Relaxed structures: LaPt6Ga4

In LaPt6Ga4, one Ga atom in 12 (9-fold site) was replaced by Li, Si or Hg. All runs used one cell of 33 atoms, in which the atoms and the lattice relaxed.

LaPt6Ga4 (P-6m2), relaxed in r2SCAN+SOC:
{"group": "P-6m2", "cell": {"a": 7.301, "c": 3.982}, "sites": [["Ga", "1c", "1/3", "2/3", 0], ["Ga", "3k", 0.3989, 0.1995, 0.5], ["La", "1a", 0, 0, 0], ["Pt", "3j", 0.5334, 0.0667, 0], ["Pt", "3k", 0.1989, 0.3979, 0.5]]}

LaPt6Ga4 (P-6m2), relaxed in HISS:
{"group": "P-6m2", "cell": {"a": 7.31, "c": 3.933}, "sites": [["Ga", "1c", "1/3", "2/3", 0], ["Ga", "3k", 0.3998, 0.1999, 0.5], ["La", "1a", 0, 0, 0], ["Pt", "3j", 0.5327, 0.0655, 0], ["Pt", "3k", 0.1993, 0.3986, 0.5]]}

LaPt6Ga4 (P-6m2), relaxed in HSE06:
{"group": "P-6m2", "cell": {"a": 7.329, "c": 3.953}, "sites": [["Ga", "1c", "1/3", "2/3", 0], ["Ga", "3k", 0.3991, 0.1996, 0.5], ["La", "1a", 0, 0, 0], ["Pt", "3j", 0.5331, 0.0662, 0], ["Pt", "3k", 0.199, 0.398, 0.5]]}

Li substituting for Ga (9-fold site) in LaPt6Ga4 (P-6m2), 1 in 12, relaxed in r2SCAN:
{"group": "R32", "cell": {"a": 12.637, "c": 11.858}, "sites": [["Ga", "6c", 0, 0, 0.1685], ["Ga", "9d", 0, 0.4657, 0], ["Ga", "18f", 0.0004, 0.4667, 0.3322], ["La", "9e", 0, 0.6665, 0.5], ["Li", "3b", 0, 0, 0.5], ["Pt", "9d", 0, 0.8647, 0], ["Pt", "9e", 0, 0.1986, 0.5], ["Pt", "18f", 0.0005, 0.867, 0.3379], ["Pt", "18f", 0.0009, 0.1994, 0.8323]]}

Li substituting for Ga (9-fold site) in LaPt6Ga4 (P-6m2), 1 in 12, relaxed in PBEsol:
{"group": "R32", "cell": {"a": 12.568, "c": 11.784}, "sites": [["Ga", "6c", 0, 0, 0.3311], ["Ga", "9e", 0, 0.4664, 0.5], ["Ga", "18f", 0.0005, 0.4671, 0.8322], ["La", "9d", 0, 0.6662, 0], ["Li", "3a", 0, 0, 0], ["Pt", "9d", 0, 0.198, 0], ["Pt", "9e", 0, 0.8654, 0.5], ["Pt", "18f", 0.0004, 0.8677, 0.8385], ["Pt", "18f", 0.0006, 0.1994, 0.3324]]}

Li substituting for Ga (9-fold site) in LaPt6Ga4 (P-6m2), 1 in 12, relaxed in r2SCAN+SOC:
{"group": "R32", "cell": {"a": 12.617, "c": 11.864}, "sites": [["Ga", "6c", 0, 0, 0.1688], ["Ga", "9d", 0, 0.4661, 0], ["Ga", "18f", 0.0003, 0.4668, 0.3322], ["La", "9e", 0, 0.6662, 0.5], ["Li", "3b", 0, 0, 0.5], ["Pt", "9d", 0, 0.8654, 0], ["Pt", "9e", 0, 0.1982, 0.5], ["Pt", "18f", 0.0004, 0.8676, 0.3383], ["Pt", "18f", 0.0008, 0.1993, 0.8322]]}

Li substituting for Ga (9-fold site) in LaPt6Ga4 (P-6m2), 1 in 12, relaxed in HISS:
{"group": "R32", "cell": {"a": 12.619, "c": 11.746}, "sites": [["Ga", "6c", 0, 0, 0.1687], ["Ga", "9d", 0, 0.465, 0], ["Ga", "18f", 0.0002, 0.4662, 0.3318], ["La", "9e", 0, 0.6663, 0.5], ["Li", "3b", 0, 0, 0.5], ["Pt", "9d", 0, 0.8658, 0], ["Pt", "9e", 0, 0.1979, 0.5], ["Pt", "18f", 0.0006, 0.8677, 0.3377], ["Pt", "18f", 0.0011, 0.1988, 0.832]]}

Li substituting for Ga (9-fold site) in LaPt6Ga4 (P-6m2), 1 in 12, relaxed in HSE06:
{"group": "R32", "cell": {"a": 12.654, "c": 11.798}, "sites": [["Ga", "6c", 0, 0, 0.1686], ["Ga", "9d", 0, 0.4655, 0], ["Ga", "18f", 0.0002, 0.4665, 0.3318], ["La", "9e", 0, 0.6662, 0.5], ["Li", "3b", 0, 0, 0.5], ["Pt", "9d", 0, 0.8654, 0], ["Pt", "9e", 0, 0.198, 0.5], ["Pt", "18f", 0.0005, 0.8676, 0.338], ["Pt", "18f", 0.0011, 0.1991, 0.832]]}

Si substituting for Ga (9-fold site) in LaPt6Ga4 (P-6m2), 1 in 12, relaxed in r2SCAN:
{"group": "R32", "cell": {"a": 12.631, "c": 11.943}, "sites": [["Ga", "6c", 0, 0, 0.1663], ["Ga", "9d", 0, 0.4675, 0], ["Ga", "18f", 0.0004, 0.4669, 0.3334], ["La", "9e", 0, 0.6658, 0.5], ["Pt", "9d", 0, 0.8646, 0], ["Pt", "9e", 0, 0.1931, 0.5], ["Pt", "18f", 0.0001, 0.8669, 0.6641], ["Pt", "18f", 0.0019, 0.2017, 0.167], ["Si", "3b", 0, 0, 0.5]]}

Si substituting for Ga (9-fold site) in LaPt6Ga4 (P-6m2), 1 in 12, relaxed in PBEsol:
{"group": "R32", "cell": {"a": 12.569, "c": 11.867}, "sites": [["Ga", "6c", 0, 0, 0.3338], ["Ga", "9e", 0, 0.4679, 0.5], ["Ga", "18f", 0.0004, 0.4674, 0.8336], ["La", "9d", 0, 0.6661, 0], ["Pt", "9d", 0, 0.1937, 0], ["Pt", "9e", 0, 0.865, 0.5], ["Pt", "18f", 0.0001, 0.8673, 0.1642], ["Pt", "18f", 0.0018, 0.2016, 0.6669], ["Si", "3a", 0, 0, 0]]}

Si substituting for Ga (9-fold site) in LaPt6Ga4 (P-6m2), 1 in 12, relaxed in r2SCAN+SOC:
{"group": "R32", "cell": {"a": 12.611, "c": 11.954}, "sites": [["Ga", "6c", 0, 0, 0.3337], ["Ga", "9e", 0, 0.4677, 0.5], ["Ga", "18f", 0.0004, 0.4672, 0.8335], ["La", "9d", 0, 0.666, 0], ["Pt", "9d", 0, 0.193, 0], ["Pt", "9e", 0, 0.8651, 0.5], ["Pt", "18f", 0.0001, 0.8673, 0.1642], ["Pt", "18f", 0.002, 0.2017, 0.667], ["Si", "3a", 0, 0, 0]]}

Si substituting for Ga (9-fold site) in LaPt6Ga4 (P-6m2), 1 in 12, relaxed in HISS:
{"group": "R32", "cell": {"a": 12.617, "c": 11.826}, "sites": [["Ga", "6c", 0, 0, 0.166], ["Ga", "9d", 0, 0.4672, 0], ["Ga", "18f", 0.0005, 0.4668, 0.3334], ["La", "9e", 0, 0.666, 0.5], ["Pt", "9d", 0, 0.8652, 0], ["Pt", "9e", 0, 0.1922, 0.5], ["Pt", "18f", 0, 0.8677, 0.6642], ["Pt", "18f", 0.0018, 0.201, 0.1671], ["Si", "3b", 0, 0, 0.5]]}

Si substituting for Ga (9-fold site) in LaPt6Ga4 (P-6m2), 1 in 12, relaxed in HSE06:
{"group": "R32", "cell": {"a": 12.66, "c": 11.864}, "sites": [["Ga", "6c", 0, 0, 0.1659], ["Ga", "9d", 0, 0.4676, 0], ["Ga", "18f", 0.0005, 0.4672, 0.3335], ["La", "9e", 0, 0.6661, 0.5], ["Pt", "9d", 0, 0.8648, 0], ["Pt", "9e", 0, 0.1925, 0.5], ["Pt", "18f", 0, 0.8674, 0.6641], ["Pt", "18f", 0.0019, 0.2014, 0.1671], ["Si", "3b", 0, 0, 0.5]]}

Hg substituting for Ga (9-fold site) in LaPt6Ga4 (P-6m2), 1 in 12, relaxed in r2SCAN:
{"group": "R32", "cell": {"a": 12.762, "c": 11.988}, "sites": [["Ga", "6c", 0, 0, 0.3354], ["Ga", "9e", 0, 0.4654, 0.5], ["Ga", "18f", 0.0008, 0.4682, 0.1661], ["Hg", "3a", 0, 0, 0], ["La", "9d", 0, 0.6705, 0], ["Pt", "9d", 0, 0.212, 0], ["Pt", "9e", 0, 0.8649, 0.5], ["Pt", "18f", 0.0005, 0.8591, 0.823], ["Pt", "18f", 0.0032, 0.201, 0.3349]]}

Hg substituting for Ga (9-fold site) in LaPt6Ga4 (P-6m2), 1 in 12, relaxed in PBEsol:
{"group": "R32", "cell": {"a": 12.683, "c": 11.923}, "sites": [["Ga", "6c", 0, 0, 0.1643], ["Ga", "9d", 0, 0.4659, 0], ["Ga", "18f", 0.0004, 0.4682, 0.6662], ["Hg", "3b", 0, 0, 0.5], ["La", "9e", 0, 0.6703, 0.5], ["Pt", "9d", 0, 0.8652, 0], ["Pt", "9e", 0, 0.2113, 0.5], ["Pt", "18f", 0.0005, 0.8606, 0.3234], ["Pt", "18f", 0.0028, 0.201, 0.8349]]}

Hg substituting for Ga (9-fold site) in LaPt6Ga4 (P-6m2), 1 in 12, relaxed in r2SCAN+SOC:
{"group": "R32", "cell": {"a": 12.741, "c": 11.994}, "sites": [["Ga", "6c", 0, 0, 0.3356], ["Ga", "9e", 0, 0.4658, 0.5], ["Ga", "18f", 0.0006, 0.4683, 0.166], ["Hg", "3a", 0, 0, 0], ["La", "9d", 0, 0.6706, 0], ["Pt", "9d", 0, 0.2118, 0], ["Pt", "9e", 0, 0.8654, 0.5], ["Pt", "18f", 0.0005, 0.8602, 0.823], ["Pt", "18f", 0.0031, 0.201, 0.3349]]}

Hg substituting for Ga (9-fold site) in LaPt6Ga4 (P-6m2), 1 in 12, relaxed in HISS:
{"group": "R32", "cell": {"a": 12.722, "c": 11.924}, "sites": [["Ga", "6c", 0, 0, 0.3356], ["Ga", "9e", 0, 0.4652, 0.5], ["Ga", "18f", 0.0003, 0.4674, 0.1658], ["Hg", "3a", 0, 0, 0], ["La", "9d", 0, 0.6706, 0], ["Pt", "9d", 0, 0.2112, 0], ["Pt", "9e", 0, 0.8659, 0.5], ["Pt", "18f", 0.0005, 0.8607, 0.8231], ["Pt", "18f", 0.0028, 0.2006, 0.3355]]}

Hg substituting for Ga (9-fold site) in LaPt6Ga4 (P-6m2), 1 in 12, relaxed in HSE06:
{"group": "R32", "cell": {"a": 12.762, "c": 11.964}, "sites": [["Ga", "6c", 0, 0, 0.1643], ["Ga", "9d", 0, 0.4655, 0], ["Ga", "18f", 0.0004, 0.4677, 0.6659], ["Hg", "3b", 0, 0, 0.5], ["La", "9e", 0, 0.6706, 0.5], ["Pt", "9d", 0, 0.8654, 0], ["Pt", "9e", 0, 0.2114, 0.5], ["Pt", "18f", 0.0005, 0.8602, 0.3231], ["Pt", "18f", 0.0028, 0.2008, 0.8353]]}
